Tetragonal MoRuNi2 from first principles

This crystal was built from MoPtNi2 (I4/mmm) by replacing Pt by Ru.

Our DFT code relaxed the cell in r2SCAN, with our DFT code's soft PAW datasets, plane waves to 500 eV, Gaussian smearing of 0.1 eV. A copy was also relaxed with the hybrid HSE06 (our DFT code).

Computing times, on virtual CPUs of a shared AMD EPYC server
Method | k-points | One run
r2SCAN (our DFT code) | 13×13×13 | 47 s on 1 CPU
TM (VASP) | 13×13×13 | not given
LAK (VASP) | 13×13×13 | not given
HSE06 (our DFT code) | 11×11×11 | 36 s on 8 CPUs
HISS (our DFT code) | 11×11×11 | 40 s on 8 CPUs
One run is the wall time to compute the 4-atom cell from scratch, at fixed geometry with those k-points, plus any analysis of its bands, orbitals and charges, which differs between methods.

The properties listed below are for a state with no moment on Ni. The plasma energy is the unscreened one, from the bands' slopes on the Fermi surface, which was sampled on a fine grid of its own, and not on the k-mesh. It is not the plasmon's energy, which is shifted by transitions between bands. Among metals that have been measured, Drude fits to optical data mostly come within 10% of such values for simple and noble metals. They are up to about 40% lower for transition metals and their compounds, and lower still for strongly correlated ones. The mean over directions is a root mean square. The resistivity is only the part that phonons cause in a perfect, ordered crystal, by the Boltzmann equation with harmonic phonons and no thermal expansion. In tests, half of 74 compounds measured 1.1 to 2 times r2SCAN's value, or 1.2 to 2.1 times PBEsol's, in part from their defects. A quarter measured more, carbides often several times as much, and a few about a third less than was computed. With a mean free path under about 3 nm a real metal's resistivity begins to saturate. That is left out, and may be why PBEsol puts titanium's and vanadium's about 25% high. Vanadium's is 60% high in r2SCAN, which makes its coupling too strong. The mean over directions is the inverse of the mean conductivity, and is near a polycrystal's value. HSE06 tends to make a metal's bands too wide and its moments too large, so a GGA is often nearer to measurement.

The crystal is tetragonal (I4/mmm). Its primitive cell in extended XYZ format, in Å:
4
Lattice="-1.8135 1.8135 3.7809 1.8135 -1.8135 3.7809 1.8135 1.8135 -3.7809" pbc="T T T"
Ni 0 1.814 1.89
Ni 1.814 0 1.89
Mo 0 0 0
Ru 0 0 3.781

Method | Formation energy (eV/atom) | Volume per atom (Å³) | Resistivity from phonons at 300 K (mean over directions), in μΩ cm | Drude plasma energy (mean over directions), in eV
r2SCAN | 0.029 | 12.44 | 40.3 | 5.17
HSE06 | 0.116 | 12.26 | n/a | n/a

It has no band gap in r2SCAN, and the states at the Fermi level are mainly Ni d and Ru d. It has none in HSE06 or HISS either.

At 0 K, r2SCAN finds no imaginary vibration in a supercell of 500 atoms. In r2SCAN it is unstable against its elements.